Relaxed structures: Cu2InGaO4

Biaxial strain was applied to Cu2InGaO4 in the (100) plane. Positive strain is tensile. Indices refer to the conventional cell of the ordered crystal (Pnnm). On the hexagonal axes of the simpler crystal in which Ga and In aren't told apart, (100) is of the type {10-10}. The atoms and the rest of the lattice relaxed, so that the only stress is the imposed one.

Cu2InGaO4 (Pnnm), relaxed in BLYP (SIESTA):
{"group": "Pnnm", "cell": {"a": 5.658, "b": 11.742, "c": 3.256}, "sites": [["Cu", "4g", 0.1706, 0.2487, 0.5], ["Ga", "2a", 0, 0, 0], ["In", "2c", 0, 0.5, 0], ["O", "4g", 0.1494, 0.0885, 0.5], ["O", "4g", 0.1894, 0.4095, 0.5]]}

Cu2InGaO4 (Pnnm), -1% biaxial strain in the (100) plane, relaxed in PBE (VASP):
{"group": "Pnnm", "cell": {"a": 5.598, "b": 11.487, "c": 3.155}, "sites": [["Cu", "4g", 0.1701, 0.2486, 0.5], ["Ga", "2a", 0, 0, 0], ["In", "2c", 0, 0.5, 0], ["O", "4g", 0.1489, 0.0884, 0.5], ["O", "4g", 0.1908, 0.4093, 0.5]]}

Cu2InGaO4 (Pnnm), -1% biaxial strain in the (100) plane, relaxed in BLYP (SIESTA):
{"group": "Pnnm", "cell": {"a": 5.706, "b": 11.624, "c": 3.223}, "sites": [["Cu", "4g", 0.1695, 0.2486, 0.5], ["Ga", "2a", 0, 0, 0], ["In", "2c", 0, 0.5, 0], ["O", "4g", 0.1491, 0.0881, 0.5], ["O", "4g", 0.1898, 0.4097, 0.5]]}

Cu2InGaO4 (Pnnm), +1% biaxial strain in the (100) plane, relaxed in PBE (VASP):
{"group": "Pnnm", "cell": {"a": 5.501, "b": 11.719, "c": 3.218}, "sites": [["Cu", "4g", 0.1707, 0.2488, 0.5], ["Ga", "2a", 0, 0, 0], ["In", "2c", 0, 0.5, 0], ["O", "4g", 0.149, 0.0893, 0.5], ["O", "4g", 0.1895, 0.4089, 0.5]]}

Cu2InGaO4 (Pnnm), +1% biaxial strain in the (100) plane, relaxed in BLYP (SIESTA):
{"group": "Pnnm", "cell": {"a": 5.612, "b": 11.859, "c": 3.288}, "sites": [["Cu", "4g", 0.1717, 0.2488, 0.5], ["Ga", "2a", 0, 0, 0], ["In", "2c", 0, 0.5, 0], ["O", "4g", 0.1497, 0.089, 0.5], ["O", "4g", 0.1891, 0.4095, 0.5]]}

Cu2InGaO4 (Pnnm), +2% biaxial strain in the (100) plane, relaxed in PBE (VASP):
{"group": "Pnnm", "cell": {"a": 5.456, "b": 11.835, "c": 3.25}, "sites": [["Cu", "4g", 0.1711, 0.2489, 0.5], ["Ga", "2a", 0, 0, 0], ["In", "2c", 0, 0.5, 0], ["O", "4g", 0.1491, 0.0898, 0.5], ["O", "4g", 0.189, 0.4088, 0.5]]}

Cu2InGaO4 (Pnnm), +2% biaxial strain in the (100) plane, relaxed in BLYP (SIESTA):
{"group": "Pnnm", "cell": {"a": 5.567, "b": 11.976, "c": 3.321}, "sites": [["Cu", "4g", 0.1724, 0.2489, 0.5], ["Ga", "2a", 0, 0, 0], ["In", "2c", 0, 0.5, 0], ["O", "4g", 0.1499, 0.0894, 0.5], ["O", "4g", 0.1888, 0.4094, 0.5]]}

Cu2InGaO4 (Pnnm), +2% biaxial strain in the (100) plane, other dimensions held, relaxed in PBE (VASP):
{"group": "Pnnm", "cell": {"a": 5.548, "b": 11.835, "c": 3.25}, "sites": [["Cu", "4g", 0.1712, 0.2488, 0.5], ["Ga", "2a", 0, 0, 0], ["In", "2c", 0, 0.5, 0], ["O", "4g", 0.1499, 0.0893, 0.5], ["O", "4g", 0.1894, 0.4092, 0.5]]}

Cu2InGaO4 (Pnnm), +2% biaxial strain in the (100) plane, other dimensions held, relaxed in BLYP (SIESTA):
{"group": "Pnnm", "cell": {"a": 5.658, "b": 11.976, "c": 3.321}, "sites": [["Cu", "4g", 0.1717, 0.2488, 0.5], ["Ga", "2a", 0, 0, 0], ["In", "2c", 0, 0.5, 0], ["O", "4g", 0.1505, 0.0889, 0.5], ["O", "4g", 0.1887, 0.4097, 0.5]]}
